Relaxed structures: Pb2MoWO8

A uniaxial stress strained Pb2MoWO8 along [110]. Positive strain is tensile. The atoms and the rest of the lattice relaxed, so that the only stress is the imposed one.

Pb2MoWO8 (I-4), -1% uniaxial strain along [110], relaxed in PBEsol (VASP):
{"group": "C2", "cell": {"a": 7.628, "b": 11.98, "c": 5.406, "beta": 134.39}, "sites": [["Mo", "2a", 0, 0.9993, 0], ["O", "4c", 0.1441, 0.6671, 0.4075], ["O", "4c", 0.1443, 0.0825, 0.9116], ["O", "4c", 0.2306, 0.9175, 0.3746], ["O", "4c", 0.235, 0.8329, 0.8788], ["Pb", "2a", 0, 0.5001, 0], ["Pb", "2b", 0, 0.2498, 0.5], ["W", "2b", 0, 0.7508, 0.5]]}

Pb2MoWO8 (I-4), -2% uniaxial strain along [110], relaxed in PBEsol (VASP):
{"group": "C2", "cell": {"a": 7.551, "b": 12.025, "c": 5.364, "beta": 133.73}, "sites": [["Mo", "2a", 0, 0.9986, 0], ["O", "4c", 0.1443, 0.6672, 0.406], ["O", "4c", 0.1445, 0.0823, 0.91], ["O", "4c", 0.2302, 0.9178, 0.3743], ["O", "4c", 0.2348, 0.8326, 0.8786], ["Pb", "2a", 0, 0.5002, 0], ["Pb", "2b", 0, 0.2497, 0.5], ["W", "2b", 0, 0.7516, 0.5]]}

Pb2MoWO8 (I-4), -3% uniaxial strain along [110], relaxed in PBEsol (VASP):
{"group": "C2", "cell": {"a": 7.474, "b": 12.067, "c": 5.323, "beta": 133.05}, "sites": [["Mo", "2a", 0, 0.9979, 0], ["O", "4c", 0.1445, 0.6673, 0.4045], ["O", "4c", 0.1446, 0.0822, 0.9084], ["O", "4c", 0.2298, 0.918, 0.3739], ["O", "4c", 0.2346, 0.8323, 0.8783], ["Pb", "2a", 0, 0.5003, 0], ["Pb", "2b", 0, 0.2499, 0.5], ["W", "2b", 0, 0.7523, 0.5]]}

Pb2MoWO8 (I-4), -3% uniaxial strain along [110], other dimensions held, relaxed in PBEsol (VASP):
{"group": "C2", "cell": {"a": 7.474, "b": 11.942, "c": 5.367, "beta": 134.13}, "sites": [["Mo", "2a", 0, 0.0009, 0], ["O", "4c", 0.1456, 0.6671, 0.8818], ["O", "4c", 0.146, 0.0825, 0.3776], ["O", "4c", 0.2331, 0.9166, 0.0847], ["O", "4c", 0.2372, 0.8339, 0.5889], ["Pb", "2a", 0, 0.5003, 0], ["Pb", "2b", 0, 0.2496, 0.5], ["W", "2b", 0, 0.749, 0.5]]}
